Relaxed structures: Cu

One point defect at a time was put into pure Cu: Cu vacancy; H interstitial; C interstitial. The perfect cell has 27 atoms. Its lattice was held, and the atoms relaxed.

A neutral C interstitial in Cu (Fm-3m), 27-atom cell, relaxed in PBEsol (GPAW):
{"group": "Fm-3m", "cell": {"a": 10.731}, "sites": [["C", "4b", 0, 0, 0.5], ["Cu", "4a", 0, 0, 0], ["Cu", "24e", 0, 0, 0.3234], ["Cu", "32f", 0.1677, 0.1677, 0.3323], ["Cu", "48h", 0, 0.1664, 0.1664]]}
